Relaxed structures: AlP

In AlP, every P atom was replaced by N, As or Sb. Each began in the structure of AlP, and the atoms and the lattice relaxed within its symmetry.

AlAs (F-43m), held on the lattice of AlP, relaxed in PBE:
{"group": "F-43m", "cell": {"a": 5.508}, "sites": [["Al", "4a", 0, 0, 0], ["As", "4d", 0.25, 0.25, 0.75]]}
